Orthorhombic Dy2Fe3B6 from first principles

The starting structure is that of Lu2Ni3B6 (Cmmm), with Lu replaced by Dy, and Ni replaced by Fe.

Method
VASP relaxed the atoms and the lattice in PBE, with PBE PAW potentials (B, Fe_pv, Dy_3), a 520 eV cutoff, Gaussian smearing of 0.1 eV and 8×5×2 k-points along the computed cell's own vectors. The spins are collinear and spin–orbit coupling is left out, so no moment has an orbital part. An atom's moment is the part within a sphere round it, so the atoms' moments needn't add up to the cell's. In a test, such moments on V to Ni lay typically 0.2 to 0.4 μB from measured ordered moments. In a test, a search of spin orders like the one below ended with antiparallel spins for three in four known antiferromagnets, and with parallel ones for seven in eight ferromagnets.

Computing times, on virtual CPUs of a shared Intel Xeon server
Method | k-points | Work | Runs | Total CPU time
PBE (VASP) | 8×5×2 | 1 cell of 22 atoms, relaxed | 8 | 3.7 h
A total includes any relaxation, mostly from another method's geometry, and further runs for band edges, spin states, other properties or references, whose cells and meshes can differ.

The 4f electrons of Dy are frozen in the core, as in Dy³⁺, so no computed moment includes theirs. By Hund's rules the free ion has 10 μB, from spin and orbit together, and a crystal's field can lower that. The PBE formation energy is against the pure elements, each relaxed by the same method, and has no fitted corrections. In a test on known compounds, such values lay typically 0.05 eV per atom from measured enthalpies, and over 0.18 in one case of ten. It doesn't show whether the crystal is stable against other compounds.

Structure
The crystal is orthorhombic (Cmmm). Its 22-atom cell in extended XYZ format, in Å:
22
Lattice="0 0 3.5036 3.775 -4.4307 0 7.55 8.8614 0" pbc="T T T"
B 4.668 0 1.752
B 2.882 0 1.752
B 5.789 1.349 1.752
B 1.761 -1.349 1.752
B 5.789 -1.349 1.752
B 1.761 1.349 1.752
B 8.443 4.431 1.752
B 6.657 4.431 1.752
B 9.564 5.78 1.752
B 5.536 3.081 1.752
B 9.564 3.081 1.752
B 5.536 5.78 1.752
Fe 5.995 0 0
Fe 1.555 0 0
Fe 0 0 1.752
Fe 9.77 4.431 0
Fe 5.33 4.431 0
Fe 3.775 4.431 1.752
Dy 3.775 1.896 0
Dy 3.775 -1.896 0
Dy 7.55 6.327 0
Dy 7.55 2.535 0

Spin moments in μB, without the 4f electrons of Dy, in the same order of atoms:
PBE: 0.01 −0.01 −0.03 0.03 −0.03 0.03 −0.01 0.01 0.03 −0.03 0.03 −0.03 1.37 −1.37 −1.90 −1.37 1.37 1.90 −0.05 0.05 0.05 −0.05

Results
Property | Method and value
Net spin moment of the 22-atom cell, without the 4f electrons of Dy | PBE gives 0.00 μB
Formation energy | PBE gives −0.488 eV/atom
Volume | PBE gives 10.65 Å³ per atom

In PBE the state given has antiparallel spins that cancel, and no gap or one of under 0.1 eV. Its spins started with sizes of 3 μB on Fe. The cell was doubled to hold this order. The crystal was first relaxed from a start with parallel spins, and two other patterns of signs were then tried at that geometry. The lower lay 4 meV per atom of Fe below the first state, so it was relaxed in its turn and is the one given. The first had parallel spins, with a net moment of 8.53 μB for this cell. So small a difference leaves the true order open. The relaxation kept the symmetry of the atoms and their starting spins. Any distortions of under 0.02 Å were then averaged out.